Relaxed structures: SiGeN2O

Films of SiGeN2O with (100) faces were cut to different thicknesses. Each has the bulk's composition, and bare surfaces. Indices refer to the conventional cell of the ordered crystal (P21). The in-plane lattice was held at the bulk's, and all atoms relaxed.

SiGeN2O (P21), relaxed in PBE (GPAW):
{"group": "P2_1", "cell": {"a": 5.426, "b": 5.04, "c": 5.442, "beta": 116.73}, "sites": [["Ge", "2a", 0.0237, 0.7741, 0.6774], ["N", "2a", 0.0918, 0.132, 0.671], ["N", "2a", 0.35, 0.611, 0.9218], ["O", "2a", 0.241, 0.203, 0.2215], ["Si", "2a", 0.3333, 0.2726, 0.9781]]}

The (100) surface of SiGeN2O (P21), 4.8 Å film, relaxed in PBE (GPAW):
10
Lattice="5.445 0.0002 0 -0.0002 5.0403 0 0 0 16.3894" pbc="T T F"
N 1.298 0.575 6.532
O 3.125 3.439 6.957
Si 1.638 4.079 6.988
N 0.445 3.146 7.76
Ge 0.601 1.325 8.002
Ge 4.271 3.845 8.387
N 4.427 0.626 8.629
O 1.746 0.919 9.433
Si 3.233 1.559 9.401
N 3.573 3.095 9.858

The (100) surface of SiGeN2O (P21), 9.7 Å film, relaxed in PBE (GPAW):
20
Lattice="5.445 0.0002 0 -0.0002 5.0403 0 0 0 21.223" pbc="T T F"
N 1.275 0.581 6.519
O 3.058 3.395 7.028
Si 1.592 4.091 6.983
N 0.395 3.146 7.719
Ge 0.616 1.335 8.017
Ge 4.259 3.887 8.317
N 4.409 0.654 8.616
O 1.754 1.083 9.422
Si 3.332 1.365 9.801
N 3.71 3.071 9.886
N 3.596 0.551 11.337
Si 3.975 3.885 11.422
O 0.107 3.603 11.801
N 2.898 3.174 12.607
Ge 3.048 1.367 12.906
Ge 1.246 3.855 13.206
N 1.467 0.626 13.504
O 4.249 0.875 14.195
Si 0.27 1.571 14.24
N 0.587 3.102 14.704

The (100) surface of SiGeN2O (P21), 14.5 Å film, relaxed in PBE (GPAW):
30
Lattice="5.445 0.0002 0 -0.0002 5.0403 0 0 0 26.0566" pbc="T T F"
N 1.273 0.586 6.507
O 3.056 3.399 7.019
Si 1.591 4.096 6.973
N 0.394 3.151 7.71
Ge 0.615 1.339 8.006
Ge 4.258 3.892 8.308
N 4.409 0.658 8.606
O 1.755 1.087 9.409
Si 3.332 1.366 9.795
N 3.711 3.074 9.876
N 3.591 0.552 11.329
Si 3.939 3.889 11.415
O 0.042 3.536 11.864
N 2.853 3.176 12.578
Ge 3.056 1.373 12.911
Ge 1.241 3.893 13.145
N 1.445 0.656 13.478
O 4.256 1.016 14.193
Si 0.359 1.369 14.642
N 0.706 3.072 14.728
N 0.586 0.553 16.181
Si 0.965 3.886 16.262
O 2.543 3.607 16.647
N 5.334 3.179 17.45
Ge 0.039 1.372 17.749
Ge 3.683 3.859 18.05
N 3.904 0.631 18.346
O 1.241 0.879 19.038
Si 2.707 1.575 19.084
N 3.024 3.106 19.549

The (100) surface of SiGeN2O (P21), 19.3 Å film, relaxed in PBE (GPAW):
40
Lattice="5.445 0.0002 0 -0.0002 5.0403 0 0 0 30.8902" pbc="T T F"
N 1.273 0.588 6.498
O 3.055 3.401 7.01
Si 1.59 4.098 6.964
N 0.393 3.153 7.701
Ge 0.614 1.341 7.997
Ge 4.257 3.894 8.299
N 4.408 0.661 8.597
O 1.754 1.089 9.4
Si 3.331 1.368 9.786
N 3.71 3.076 9.867
N 3.59 0.554 11.32
Si 3.937 3.891 11.406
O 0.039 3.537 11.855
N 2.851 3.179 12.57
Ge 3.055 1.375 12.902
Ge 1.239 3.895 13.136
N 1.443 0.658 13.468
O 4.254 1.019 14.184
Si 0.358 1.368 14.636
N 0.707 3.073 14.718
N 0.581 0.553 16.172
Si 0.93 3.888 16.254
O 2.479 3.539 16.706
N 5.29 3.179 17.422
Ge 0.049 1.375 17.754
Ge 3.678 3.895 17.988
N 3.882 0.659 18.32
O 1.249 1.017 19.035
Si 2.796 1.371 19.484
N 3.143 3.074 19.571
N 3.023 0.556 21.023
Si 3.402 3.888 21.104
O 4.979 3.609 21.49
N 2.325 3.181 22.293
Ge 2.476 1.374 22.591
Ge 0.674 3.861 22.893
N 0.895 0.633 23.189
O 3.678 0.881 23.88
Si 5.143 1.578 23.926
N 0.015 3.108 24.392
